Relaxed structures: Mg2Sn

Hydrostatic pressure was applied to Mg2Sn. The atoms and the lattice relaxed at each pressure.

Mg2Sn (Fm-3m), relaxed in PBEsol (Quantum ESPRESSO):
{"group": "Fm-3m", "cell": {"a": 6.749}, "sites": [["Mg", "8c", 0.25, 0.25, 0.25], ["Sn", "4a", 0, 0, 0]]}

Mg2Sn (Fm-3m), relaxed in revTPSS (VASP):
{"group": "Fm-3m", "cell": {"a": 6.775}, "sites": [["Mg", "8c", 0.25, 0.25, 0.25], ["Sn", "4a", 0, 0, 0]]}

Mg2Sn (Fm-3m), relaxed in WC (SIESTA):
{"group": "Fm-3m", "cell": {"a": 6.766}, "sites": [["Mg", "8c", 0.25, 0.25, 0.25], ["Sn", "4a", 0, 0, 0]]}

Mg2Sn (Fm-3m), at 2 GPa, relaxed in r2SCAN (VASP):
{"group": "Fm-3m", "cell": {"a": 6.662}, "sites": [["Mg", "8c", 0.25, 0.25, 0.25], ["Sn", "4a", 0, 0, 0]]}

Mg2Sn (Fm-3m), at 2 GPa, relaxed in revTPSS (VASP):
{"group": "Fm-3m", "cell": {"a": 6.681}, "sites": [["Mg", "8c", 0.25, 0.25, 0.25], ["Sn", "4a", 0, 0, 0]]}

Mg2Sn (Fm-3m), at 2 GPa, relaxed in WC (SIESTA):
{"group": "Fm-3m", "cell": {"a": 6.68}, "sites": [["Mg", "8c", 0.25, 0.25, 0.25], ["Sn", "4a", 0, 0, 0]]}

Mg2Sn (Fm-3m), at 4 GPa, relaxed in r2SCAN (VASP):
{"group": "Fm-3m", "cell": {"a": 6.587}, "sites": [["Mg", "8c", 0.25, 0.25, 0.25], ["Sn", "4a", 0, 0, 0]]}

Mg2Sn (Fm-3m), at 4 GPa, relaxed in PBEsol (Quantum ESPRESSO):
{"group": "Fm-3m", "cell": {"a": 6.575}, "sites": [["Mg", "8c", 0.25, 0.25, 0.25], ["Sn", "4a", 0, 0, 0]]}

Mg2Sn (Fm-3m), at 4 GPa, relaxed in revTPSS (VASP):
{"group": "Fm-3m", "cell": {"a": 6.602}, "sites": [["Mg", "8c", 0.25, 0.25, 0.25], ["Sn", "4a", 0, 0, 0]]}

Mg2Sn (Fm-3m), at 4 GPa, relaxed in WC (SIESTA):
{"group": "Fm-3m", "cell": {"a": 6.603}, "sites": [["Mg", "8c", 0.25, 0.25, 0.25], ["Sn", "4a", 0, 0, 0]]}

Mg2Sn (Fm-3m), at 6 GPa, relaxed in PBEsol (Quantum ESPRESSO):
{"group": "Fm-3m", "cell": {"a": 6.507}, "sites": [["Mg", "8c", 0.25, 0.25, 0.25], ["Sn", "4a", 0, 0, 0]]}

Mg2Sn (Fm-3m), at 6 GPa, relaxed in revTPSS (VASP):
{"group": "Fm-3m", "cell": {"a": 6.533}, "sites": [["Mg", "8c", 0.25, 0.25, 0.25], ["Sn", "4a", 0, 0, 0]]}

Mg2Sn (Fm-3m), at 6 GPa, relaxed in WC (SIESTA):
{"group": "Fm-3m", "cell": {"a": 6.538}, "sites": [["Mg", "8c", 0.25, 0.25, 0.25], ["Sn", "4a", 0, 0, 0]]}

Mg2Sn (Fm-3m), at 8 GPa, relaxed in r2SCAN (VASP):
{"group": "Fm-3m", "cell": {"a": 6.462}, "sites": [["Mg", "8c", 0.25, 0.25, 0.25], ["Sn", "4a", 0, 0, 0]]}

Mg2Sn (Fm-3m), at 8 GPa, relaxed in PBEsol (Quantum ESPRESSO):
{"group": "Fm-3m", "cell": {"a": 6.446}, "sites": [["Mg", "8c", 0.25, 0.25, 0.25], ["Sn", "4a", 0, 0, 0]]}

Mg2Sn (Fm-3m), at 8 GPa, relaxed in revTPSS (VASP):
{"group": "Fm-3m", "cell": {"a": 6.472}, "sites": [["Mg", "8c", 0.25, 0.25, 0.25], ["Sn", "4a", 0, 0, 0]]}

Mg2Sn (Fm-3m), at 8 GPa, relaxed in WC (SIESTA):
{"group": "Fm-3m", "cell": {"a": 6.477}, "sites": [["Mg", "8c", 0.25, 0.25, 0.25], ["Sn", "4a", 0, 0, 0]]}
